Relaxed structures: Ga2O3

In Ga2O3, one O atom in 24 was replaced by H or F. All runs used one cell of 40 atoms, in which the atoms and the lattice relaxed.

Ga2O3 (Ia-3), relaxed in r2SCAN:
{"group": "Ia-3", "cell": {"a": 9.264}, "sites": [["Ga", "8b", 0.25, 0.25, 0.25], ["Ga", "24d", 0, 0.25, 0.4641], ["O", "48e", 0.1107, 0.1581, 0.6151]]}

Ga2O3 (Ia-3), relaxed in r2SCAN+rVV10:
{"group": "Ia-3", "cell": {"a": 9.242}, "sites": [["Ga", "8b", 0.25, 0.25, 0.25], ["Ga", "24d", 0, 0.25, 0.4642], ["O", "48e", 0.1103, 0.158, 0.6154]]}

H substituting for O in Ga2O3 (Ia-3), 1 in 24, relaxed in r2SCAN:
40
Lattice="-4.7169 4.6871 4.6806 4.6631 -4.6698 4.6095 4.6725 4.6254 -4.6633" pbc="T T T"
Ga 6.976 2.29 -2.355
Ga 4.341 4.624 -2.332
Ga 2.323 6.949 -2.311
O 5.694 1.443 -1.103
O 3.63 3.143 -1.077
O 1.497 1.031 -1.023
O 3.216 5.696 -1.034
Ga 7.001 0.306 -0.037
Ga 2.328 4.317 0.003
Ga 4.644 2.281 0.318
Ga -0.053 7.021 0.345
O 1.422 5.723 1.016
O 3.205 1.039 1.115
O -1.045 1.486 1.089
O 1.035 3.171 1.076
O -1.131 5.674 1.341
O 5.738 0.968 1.445
O 1.073 -1.028 1.461
O 3.56 3.624 1.466
Ga 4.394 -0.179 2.163
Ga 2.315 2.346 2.336
Ga 0.289 4.649 2.297
Ga -2.368 6.977 2.344
O 5.753 -1.114 3.13
O 1.118 1.023 3.209
O -1.123 3.655 3.173
O 5.654 3.123 3.544
O 3.233 -0.912 3.57
H 3.525 1.858 3.571
O 1.416 3.592 3.622
Ga 4.68 -2.35 4.301
Ga -0.023 2.328 4.306
Ga 2.209 0.253 4.679
Ga -2.383 4.337 4.671
O 1.417 -1.128 5.67
O 0.963 1.445 5.736
O -1.098 3.158 5.694
O 3.148 3.581 5.672
Ga 0.266 0.015 6.991
O -1.125 1.109 7.843

H substituting for O in Ga2O3 (Ia-3), 1 in 24, relaxed in PBE:
40
Lattice="-4.7891 4.7596 4.7541 4.7307 -4.7388 4.6748 4.743 4.6927 -4.7333" pbc="T T T"
Ga 4.404 4.69 -2.366
Ga 2.358 7.052 -2.344
O 5.783 1.463 -1.118
O 3.677 3.188 -1.089
O 3.265 5.776 -1.053
O 1.519 1.041 -1.044
Ga 7.102 0.312 -0.04
Ga 2.364 4.379 0.006
Ga 4.712 2.314 0.323
Ga -0.057 7.13 0.353
O 1.44 5.803 1.037
O 3.253 1.053 1.133
O -1.066 1.507 1.103
O 1.057 3.216 1.089
O -1.147 5.764 1.357
O 1.083 -1.049 1.483
O 5.816 0.986 1.466
O 3.617 3.676 1.487
Ga 4.455 -0.185 2.189
Ga 0.294 4.716 2.33
Ga 2.353 2.381 2.375
Ga -2.408 7.085 2.382
Ga 2.288 7.079 2.361
O 5.83 -1.135 3.173
O -1.135 3.704 3.221
O 1.133 1.043 3.26
O 3.281 -0.917 3.621
H 3.577 1.907 3.624
O 5.744 3.171 3.602
O 1.435 3.65 3.672
Ga 4.747 -2.383 4.363
Ga -0.025 2.363 4.37
Ga -2.423 4.403 4.742
Ga 2.238 0.254 4.751
O 1.435 -1.141 5.759
O 0.978 1.467 5.819
O -1.121 3.21 5.777
O 3.19 3.641 5.762
Ga 0.267 0.02 7.095
O -1.143 1.136 7.962

H substituting for O in Ga2O3 (Ia-3), 1 in 24, relaxed in r2SCAN+rVV10:
40
Lattice="-4.7042 4.6729 4.6672 4.651 -4.6584 4.5996 4.6616 4.6159 -4.6528" pbc="T T T"
Ga 6.96 2.288 -2.349
Ga 4.332 4.614 -2.328
Ga 2.319 6.934 -2.307
O 5.676 1.439 -1.104
O 3.625 3.138 -1.078
O 1.492 1.034 -1.016
O 3.21 5.686 -1.031
Ga 6.985 0.305 -0.037
Ga 2.322 4.308 0.001
Ga 4.632 2.276 0.316
Ga -0.051 6.999 0.338
O 1.419 5.712 1.007
O 3.197 1.039 1.11
O -1.039 1.481 1.088
O 1.029 3.165 1.076
O -1.129 5.656 1.338
O 5.727 0.965 1.441
O 1.073 -1.022 1.456
O 3.549 3.616 1.462
Ga 4.383 -0.174 2.162
Ga 2.308 2.339 2.329
Ga 0.287 4.638 2.29
Ga -2.36 6.958 2.336
O 5.742 -1.105 3.125
O 1.118 1.017 3.2
O -1.123 3.649 3.166
O 5.637 3.117 3.531
O 3.226 -0.916 3.564
H 3.524 1.837 3.557
O 1.413 3.578 3.615
Ga 4.668 -2.344 4.292
Ga -0.023 2.321 4.297
Ga 2.204 0.251 4.666
Ga -2.376 4.325 4.659
O 1.414 -1.129 5.653
O 0.959 1.44 5.724
O -1.093 3.148 5.682
O 3.142 3.567 5.652
Ga 0.266 0.012 6.974
O -1.125 1.1 7.823

F substituting for O in Ga2O3 (Ia-3), 1 in 24, relaxed in r2SCAN:
40
Lattice="-4.6626 4.6756 4.6602 4.6812 -4.6651 4.6683 4.6429 4.6453 -4.6496" pbc="T T T"
Ga 4.321 4.66 -2.307
Ga 2.311 6.967 -2.305
O 5.679 1.46 -1.054
O 3.615 3.17 -1.057
O 1.475 1.05 -1.027
O 3.201 5.725 -1.021
Ga 6.997 0.309 0.016
Ga 2.328 4.337 0.002
Ga 4.643 2.309 0.353
Ga 0.046 7.045 0.438
O 3.19 1.052 1.095
O -1.033 1.48 1.08
O 1.002 3.215 1.051
O 1.475 5.743 1.061
O -1.086 5.691 1.375
O 1.104 -1.008 1.513
O 5.736 0.994 1.487
O 3.561 3.618 1.497
Ga 4.382 -0.135 2.221
Ga 2.245 2.353 2.256
Ga 0.313 4.677 2.335
Ga 2.337 -2.326 2.36
O 5.752 -1.078 3.179
O 1.13 1.042 3.214
O -1.083 3.649 3.186
O 3.58 5.726 3.219
O 3.224 -0.969 3.614
F 3.664 1.609 3.568
O 5.685 3.154 3.637
O 1.474 3.587 3.624
Ga 4.677 -2.335 4.336
Ga 0.021 2.331 4.328
Ga 2.264 0.271 4.718
Ga -2.324 4.344 4.652
O 1.459 -1.114 5.728
O -1.032 3.168 5.716
O 3.214 3.584 5.708
O 1.024 1.45 5.754
Ga 0.316 -0.007 7.027
Ga 2.344 2.318 6.998

F substituting for O in Ga2O3 (Ia-3), 1 in 24, relaxed in PBE:
40
Lattice="-4.7283 4.7443 4.7288 4.7519 -4.7332 4.7413 4.7099 4.7147 -4.7177" pbc="T T T"
Ga 4.38 4.729 -2.339
Ga 2.344 7.07 -2.338
O 5.767 1.484 -1.062
O 3.661 3.217 -1.066
O 1.495 1.06 -1.05
O 3.247 5.806 -1.04
Ga 7.099 0.317 0.02
Ga 2.365 4.399 0.005
Ga 4.71 2.343 0.363
Ga 0.052 7.151 0.451
O 3.236 1.065 1.114
O -1.053 1.503 1.092
O 1.024 3.262 1.061
O 1.499 5.824 1.086
O -1.096 5.781 1.398
O 1.117 -1.027 1.54
O 5.815 1.013 1.511
O 3.62 3.667 1.521
Ga 4.445 -0.139 2.254
Ga 2.277 2.387 2.287
Ga 2.372 -2.36 2.399
Ga 0.322 4.747 2.372
O 5.831 -1.1 3.228
O -1.091 3.697 3.235
O 1.144 1.065 3.262
F 3.723 1.632 3.628
O 3.27 -0.979 3.668
O 5.779 3.202 3.704
O 1.498 3.646 3.673
Ga 4.747 -2.369 4.402
Ga 0.026 2.367 4.391
Ga -2.355 4.407 4.719
Ga 2.301 0.276 4.793
O 1.482 -1.126 5.824
O 1.048 1.472 5.835
O -1.047 3.217 5.799
O 3.266 3.643 5.803
Ga 0.326 -0.006 7.133
Ga 2.381 2.355 7.104
O -1.071 1.101 7.988

F substituting for O in Ga2O3 (Ia-3), 1 in 24, relaxed in r2SCAN+rVV10:
40
Lattice="-4.6504 4.6618 4.6489 4.6663 -4.653 4.6561 4.6338 4.6364 -4.6402" pbc="T T T"
Ga 4.314 4.65 -2.302
Ga 2.308 6.951 -2.301
O 5.661 1.457 -1.058
O 3.61 3.164 -1.06
O 1.471 1.053 -1.021
O 3.197 5.716 -1.017
Ga 6.979 0.31 0.014
Ga 2.323 4.329 0
Ga 4.631 2.304 0.349
Ga 0.047 7.027 0.433
O 3.182 1.053 1.089
O -1.026 1.475 1.081
O 0.995 3.21 1.052
O 1.471 5.733 1.052
O -1.085 5.673 1.368
O 1.103 -1.002 1.508
O 5.725 0.992 1.48
O 3.549 3.613 1.491
Ga 4.37 -0.129 2.219
Ga 2.239 2.347 2.25
Ga 0.311 4.666 2.327
Ga 2.33 -2.32 2.354
O 5.74 -1.067 3.173
O 1.133 1.036 3.208
O -1.083 3.643 3.178
O 3.568 5.708 3.21
F 3.668 1.594 3.549
O 3.215 -0.973 3.608
O 5.666 3.15 3.622
O 1.471 3.573 3.617
Ga 4.661 -2.328 4.325
Ga 0.02 2.326 4.319
Ga -2.319 4.333 4.642
Ga 2.257 0.269 4.706
O 1.452 -1.115 5.71
O 1.015 1.446 5.744
O -1.029 3.16 5.704
O 3.205 3.571 5.689
Ga 0.312 -0.008 7.009
Ga 2.337 2.312 6.979
